V2MoSe6 (P-1)

This crystal was derived from V2MoSe6 (C2/m) by rearranging the V and Mo atoms into a pattern of space group P-1.

Method
The geometry is from r2SCAN+D3(BJ) (our DFT code, 500 eV cutoff) under symmetry constraints. Single-point runs followed with the hybrid HSE06+D3(BJ) (our DFT code). Values from rVV10 (our DFT code) follow a separate relaxation.

Computing times, on virtual CPUs of a shared Intel Xeon server
Method | k-points | One run
r2SCAN+D3(BJ) (our DFT code) | 5×4×4 | 1.9 min on 4 CPUs
r2SCAN+D3(BJ) (GPAW) | 5×4×4 | not given
rVV10 (our DFT code) | 5×4×4 | 2.8 min on 2 CPUs
HSE06+D3(BJ) (our DFT code) | 5×4×4 | 2.2 min on 16 CPUs
One run is the wall time to compute the 18-atom cell from scratch, at fixed geometry with those k-points, plus any analysis of its bands, orbitals and charges, which differs between methods.

HSE06+D3(BJ) tends to make a metal's bands too wide and its moments too large, so a GGA is often nearer to measurement. The density of states is a broadened average over interpolated bands, and can be 20% or more from the value at the Fermi level itself.

Structure
The crystal is triclinic (P-1). Its primitive cell in POSCAR format:
V2MoSe6
1.0
0.0003 6.6231 -0.001
2.9522 0.0011 -6.7801
-7.9536 -1.6561 -0.3182
V Mo Se
4 2 12
Direct
0.8261 0.2953 0.3002
0.1739 0.7047 0.6998
0 0 0
0.5 0 0
0.3228 0.2858 0.2923
0.6772 0.7142 0.7077
0.9222 0.9365 0.6673
0.4106 0.9354 0.6662
0.0778 0.0635 0.3327
0.5894 0.0646 0.3338
0.9148 0.4322 0.6492
0.4096 0.433 0.6502
0.0852 0.5678 0.3508
0.5904 0.567 0.3498
0.7555 0.7543 0.022
0.2524 0.7513 0.009
0.2445 0.2457 0.978
0.7476 0.2487 0.991

Properties
Method | Formation energy (eV/atom) | Volume per atom (Å³) | Density of states within 0.4 eV of E_F (states/eV per atom)
r2SCAN+D3(BJ) | −0.701 | 20.19 | 0.46
HSE06+D3(BJ) | n/a | n/a | 0.28
rVV10 | −0.556 | 21.07 | 0.54

It has no band gap in r2SCAN+D3(BJ). It has none in HSE06+D3(BJ) either.

Stability
In r2SCAN+D3(BJ) another ordering, of space group P-1, lies 22 meV/atom lower.